Relaxed structures: Rb2AsP2

In Rb2AsP2, one As atom in 6 was replaced by Se, Sn or Pb. All runs used one cell of 30 atoms, in which the atoms and the lattice relaxed.

Rb2AsP2 (Fmmm), relaxed in PBE0:
{"group": "Fmmm", "cell": {"a": 9.22, "b": 9.856, "c": 14.87}, "sites": [["As", "8i", 0, 0, 0.3493], ["P", "16n", 0.2113, 0, 0.428], ["Rb", "8f", 0.25, 0.25, 0.25], ["Rb", "8h", 0, 0.2244, 0]]}

Se substituting for As in Rb2AsP2 (Fmmm), 1 in 6, spin-polarized, relaxed in r2SCAN:
30
Lattice="0 -4.8839 -7.3428 0 -4.9171 7.3644 -13.9088 4.9005 -0.0108" pbc="T T T"
Rb -11.526 -2.442 -3.679
Rb -7.021 -2.442 -3.679
Rb -2.297 -2.431 -3.675
As -4.63 -0.065 -2.254
As -0.008 -4.965 -2.243
P -1.959 -4.806 -1.064
P -11.972 0.086 -1.066
P -6.575 0.086 -1.066
P -2.679 0.095 -1.075
P -11.223 -4.587 -1.038
P -7.324 -4.587 -1.038
Rb -0.023 -7.626 0.019
Rb -4.647 -7.046 0
Rb -4.615 -2.726 0.008
Rb -9.273 -2.078 0.041
Rb -9.273 2.042 0.01
Rb -13.9 2.755 -0.021
P -11.196 -5.174 1.012
P -7.351 -5.174 1.012
P -1.963 -4.967 1.076
P -11.978 -0.089 1.074
P -6.569 -0.089 1.074
P -2.675 -0.067 1.065
As -0.016 -4.828 2.265
As -9.273 -4.732 2.253
As -4.622 0.072 2.254
Rb -11.657 -2.489 3.665
Rb -6.89 -2.489 3.665
Rb -2.341 -2.448 3.679
Se -9.273 -0.371 5.101

Se substituting for As in Rb2AsP2 (Fmmm), 1 in 6, spin-polarized, relaxed in PBEsol (doubtful):
30
Lattice="0 -4.7907 -7.2292 0 -4.871 7.2822 -13.7839 4.8308 -0.0265" pbc="T T T"
Rb -11.408 -2.398 -3.623
Rb -6.973 -2.398 -3.623
Rb -2.261 -2.384 -3.618
As -4.585 -0.068 -2.255
As -0.012 -4.898 -2.229
P -11.846 0.085 -1.07
P -6.534 0.085 -1.07
P -2.631 0.104 -1.076
P -1.965 -4.727 -1.049
P -11.141 -4.527 -1.02
P -7.24 -4.527 -1.02
Rb -0.028 -7.49 0.029
Rb -4.606 -6.972 0.038
Rb -4.569 -2.66 0.002
Rb -9.19 2.043 -0.028
Rb -13.774 2.69 -0.015
Rb -9.19 -2.077 0.074
P -11.112 -5.097 1.034
P -7.268 -5.097 1.034
P -1.969 -4.906 1.092
P -11.853 -0.096 1.073
P -6.527 -0.096 1.073
P -2.627 -0.075 1.066
As -0.019 -4.753 2.28
As -9.19 -4.663 2.279
As -4.577 0.078 2.254
Rb -11.591 -2.463 3.622
Rb -6.79 -2.463 3.622
Rb -2.335 -2.424 3.638
Se -9.19 -0.383 4.999

Sn substituting for As in Rb2AsP2 (Fmmm), 1 in 6, spin-polarized, relaxed in r2SCAN:
{"group": "Fmm2", "cell": {"a": 9.785, "b": 27.971, "c": 14.892}, "sites": [["As", "4a", 0, 0, 0.0166], ["As", "8c", 0, 0.1677, 0.5149], ["As", "8c", 0, 0.168, 0.8172], ["P", "8c", 0, 0.071, 0.0929], ["P", "8c", 0, 0.0747, 0.2378], ["P", "8c", 0, 0.0978, 0.5945], ["P", "8c", 0, 0.0979, 0.7383], ["P", "8c", 0, 0.2377, 0.5938], ["P", "8c", 0, 0.2378, 0.7378], ["Rb", "8b", 0.25, 0.25, 0.4159], ["Rb", "8d", 0.2184, 0, 0.6626], ["Rb", "16e", 0.2204, 0.167, 0.1666], ["Rb", "16e", 0.244, 0.0874, 0.9183], ["Sn", "4a", 0, 0, 0.3324]]}

Sn substituting for As in Rb2AsP2 (Fmmm), 1 in 6, spin-polarized, relaxed in PBEsol:
{"group": "Fmm2", "cell": {"a": 9.65, "b": 27.646, "c": 14.724}, "sites": [["As", "4a", 0, 0, 0.0144], ["As", "8c", 0, 0.1676, 0.5128], ["As", "8c", 0, 0.168, 0.8187], ["P", "8c", 0, 0.0721, 0.0929], ["P", "8c", 0, 0.0755, 0.2389], ["P", "8c", 0, 0.0968, 0.5933], ["P", "8c", 0, 0.0969, 0.7388], ["P", "8c", 0, 0.2385, 0.5928], ["P", "8c", 0, 0.2387, 0.7384], ["Rb", "8b", 0.25, 0.25, 0.4158], ["Rb", "8d", 0.2221, 0, 0.6627], ["Rb", "16e", 0.223, 0.1669, 0.1665], ["Rb", "16e", 0.2432, 0.0868, 0.9185], ["Sn", "4a", 0, 0, 0.3352]]}

Sn substituting for As in Rb2AsP2 (Fmmm), 1 in 6, spin-polarized, relaxed in HSE06:
{"group": "Fmm2", "cell": {"a": 9.82, "b": 28.097, "c": 15.011}, "sites": [["As", "4a", 0, 0, 0.0166], ["As", "8c", 0, 0.1677, 0.5172], ["As", "8c", 0, 0.168, 0.8157], ["P", "8c", 0, 0.0706, 0.0929], ["P", "8c", 0, 0.074, 0.2357], ["P", "8c", 0, 0.0983, 0.5958], ["P", "8c", 0, 0.0984, 0.7378], ["P", "8c", 0, 0.2372, 0.5951], ["P", "8c", 0, 0.2373, 0.7374], ["Rb", "8b", 0.25, 0.25, 0.4165], ["Rb", "8d", 0.2202, 0, 0.6616], ["Rb", "16e", 0.2214, 0.1669, 0.1672], ["Rb", "16e", 0.2438, 0.0869, 0.9184], ["Sn", "4a", 0, 0, 0.3299]]}

Pb substituting for As in Rb2AsP2 (Fmmm), 1 in 6, spin-polarized, relaxed in r2SCAN:
{"group": "Fmm2", "cell": {"a": 9.802, "b": 28.038, "c": 14.844}, "sites": [["As", "4a", 0, 0, 0.0188], ["As", "8c", 0, 0.1676, 0.5131], ["As", "8c", 0, 0.1682, 0.816], ["P", "8c", 0, 0.071, 0.0948], ["P", "8c", 0, 0.0764, 0.2394], ["P", "8c", 0, 0.0978, 0.5929], ["P", "8c", 0, 0.0981, 0.7372], ["P", "8c", 0, 0.2375, 0.5921], ["P", "8c", 0, 0.2378, 0.7365], ["Pb", "4a", 0, 0, 0.3418], ["Rb", "8b", 0.25, 0.25, 0.4145], ["Rb", "8d", 0.22, 0, 0.665], ["Rb", "16e", 0.2206, 0.1672, 0.1656], ["Rb", "16e", 0.2404, 0.0884, 0.9185]]}

Pb substituting for As in Rb2AsP2 (Fmmm), 1 in 6, spin-polarized, relaxed in PBEsol:
{"group": "Fmm2", "cell": {"a": 9.674, "b": 27.711, "c": 14.667}, "sites": [["As", "4a", 0, 0, 0.0169], ["As", "8c", 0, 0.1675, 0.5107], ["As", "8c", 0, 0.1682, 0.8173], ["P", "8c", 0, 0.0721, 0.0953], ["P", "8c", 0, 0.077, 0.2412], ["P", "8c", 0, 0.0967, 0.5915], ["P", "8c", 0, 0.0972, 0.7375], ["P", "8c", 0, 0.2383, 0.5906], ["P", "8c", 0, 0.2387, 0.7369], ["Pb", "4a", 0, 0, 0.3451], ["Rb", "8b", 0.25, 0.25, 0.4141], ["Rb", "8d", 0.2233, 0, 0.6651], ["Rb", "16e", 0.2233, 0.1672, 0.1655], ["Rb", "16e", 0.2391, 0.0881, 0.9189]]}
